Magnetic moments of Zr2VMo3 (P63/mmc)

The starting structure is that of Zr2VRe3 (P63/mmc), with Re replaced by Mo.

VASP relaxed the atoms and the lattice in PBE, with PBE PAW potentials (V_pv, Zr_sv, Mo_pv), a 520 eV cutoff, Gaussian smearing of 0.1 eV and 6×6×3 k-points along the computed cell's own vectors. The spins are collinear and spin–orbit coupling is left out, so no moment has an orbital part. An atom's moment is the part within a sphere round it, so the atoms' moments needn't add up to the cell's.

Computing times, on virtual CPUs of a shared server
Method | k-points | Work | Runs | Total CPU time
PBE (VASP) | 6×6×3 | 1 cell of 12 atoms, relaxed | 6 | 4 h
A total includes any relaxation, mostly from another method's geometry, and further runs for band edges, spin states, other properties or references, whose cells and meshes can differ.

The PBE formation energy is against the pure elements, each relaxed by the same method, and has no fitted corrections. In a test on known compounds, such values lay typically 0.05 eV per atom from measured enthalpies, and over 0.18 in one case of ten. It doesn't show whether the crystal is stable against other compounds.

The crystal is hexagonal, P63/mmc (No. 194), with a = 5.355 Å, c = 8.642 Å. These and the sites are of the conventional cell, and the computed one has 12 atoms.

Element | Site | Position | Spin moment in PBE (μB)
V | 2a | 0, 0, 0 | 0.00
Zr | 4f | 1/3, 2/3, 0.0613 | 0.00
Mo | 6h | 0.3363, 0.1682, 1/4 | 0.00

Property | Method and value
Net spin moment of the 12-atom cell | PBE gives 0.00 μB
Formation energy | PBE gives −0.125 eV/atom
Volume | PBE gives 17.89 Å³ per atom

In PBE the state given has no atom with a moment of 0.1 μB or more, and no gap or one of under 0.1 eV. Its spins started with sizes of 2.5 μB on V. The crystal was first relaxed from a start with parallel spins, and two other patterns of signs were then tried at that geometry. Both ended with much the same moments as the first. An order that wasn't tried may lie lower. The relaxation kept the symmetry of the atoms and their starting spins. Any distortions of under 0.02 Å were then averaged out.